Relaxed structures: SnGe8C

One point defect at a time was put into SnGe8C: Ge vacancy (site 5 of 8); Ge interstitial. The perfect cell has 30 atoms. Its lattice was held, and the atoms relaxed.

SnGe8C (Cm), relaxed in r2SCAN:
{"group": "Cm", "cell": {"a": 6.832, "b": 3.945, "c": 16.359, "beta": 98.0}, "sites": [["C", "2a", 0.4975, 0.5, 0.9925], ["Ge", "2a", 0.0553, 0.5, 0.6658], ["Ge", "2a", 0.1056, 0.5, 0.8167], ["Ge", "2a", 0.1544, 0, 0.4631], ["Ge", "2a", 0.2044, 0, 0.6132], ["Ge", "2a", 0.2434, 0.5, 0.2306], ["Ge", "2a", 0.3422, 0, 0.0265], ["Ge", "2a", 0.3928, 0, 0.1786], ["Ge", "2a", 0.4566, 0.5, 0.8696], ["Sn", "2a", 0.2978, 0.5, 0.3934]]}

SnGe8C (Cm), relaxed in PBEsol:
{"group": "Cm", "cell": {"a": 6.81, "b": 3.932, "c": 16.381, "beta": 97.97}, "sites": [["C", "2a", 0.0023, 0, 0.0068], ["Ge", "2a", 0.043, 0, 0.1294], ["Ge", "2a", 0.1076, 0.5, 0.8224], ["Ge", "2a", 0.1582, 0.5, 0.9744], ["Ge", "2a", 0.2568, 0, 0.77], ["Ge", "2a", 0.2955, 0.5, 0.3866], ["Ge", "2a", 0.3455, 0.5, 0.5364], ["Ge", "2a", 0.3942, 0, 0.1829], ["Ge", "2a", 0.4444, 0, 0.3334], ["Sn", "2a", 0.2026, 0, 0.6077]]}

A neutral Ge interstitial in SnGe8C (Cm), 30-atom cell, relaxed in r2SCAN:
31
Lattice="0 6.8321 0 5.9168 3.4161 0 -1.9723 -1.1387 -16.1993" pbc="T T T"
C -0.286 2.433 -15.962
C 2.796 5.813 -16.046
C 3.506 2.383 -15.949
Ge 2.187 5.777 -14.125
Ge 3.884 2.345 -14.003
Ge -0.025 2.367 -14
Ge 0.086 4.69 -13.346
Ge 1.957 1.171 -13.191
Ge 4.003 4.583 -13.076
Ge 0.095 4.607 -10.874
Ge 2.019 7.957 -10.781
Ge 4.018 4.54 -10.685
Ge 2.005 3.401 -9.953
Ge 4.048 6.856 -9.997
Ge 0.089 6.827 -9.877
Ge 4.227 6.7 -7.589
Ge 0.151 0.125 -7.471
Ge 1.897 3.241 -7.546
Sn 2.135 5.594 -6.564
Sn 4.063 9.047 -6.59
Sn 0.078 2.252 -5.955
Ge 4.16 8.91 -3.982
Ge 2.176 5.417 -3.94
Ge 2.301 7.646 -3.041
Ge 3.997 4.223 -2.85
Ge 0.191 4.512 -2.872
Ge 0.199 2.048 -2.771
Ge 3.16 7.682 -0.717
Ge 3.544 3.311 -0.556
Ge 0.253 4.974 -0.369
Ge 0.199 2.044 -0.35

A neutral Ge interstitial in SnGe8C (Cm), 30-atom cell, relaxed in PBEsol:
31
Lattice="0 6.8098 0 5.8975 3.4049 0 -1.9658 -1.135 -16.2231" pbc="T T T"
C 2.793 5.78 -16.088
C -0.281 2.436 -15.997
C 3.483 2.359 -15.988
Ge 2.203 5.75 -14.175
Ge 3.873 2.326 -14.049
Ge -0.024 2.361 -14.041
Ge 0.1 4.688 -13.382
Ge 1.945 1.157 -13.223
Ge 3.999 4.554 -13.091
Ge 0.099 4.609 -10.909
Ge 2.006 7.936 -10.813
Ge 4.005 4.522 -10.693
Ge 1.986 3.393 -9.959
Ge 4.039 6.846 -10.029
Ge 0.093 6.814 -9.865
Ge 4.252 6.682 -7.619
Ge 0.157 0.211 -7.453
Ge 1.816 3.203 -7.546
Sn 2.132 5.581 -6.596
Sn 4.045 9.045 -6.619
Sn 0.032 2.291 -5.827
Ge 2.185 5.39 -3.971
Ge 4.158 8.878 -4.012
Ge 2.331 7.608 -3.031
Ge 0.198 4.495 -2.878
Ge 0.223 2.03 -2.766
Ge 3.995 4.203 -2.85
Ge 3.071 7.61 -0.656
Ge 3.529 3.271 -0.564
Ge 0.244 4.956 -0.375
Ge 0.22 2.023 -0.339
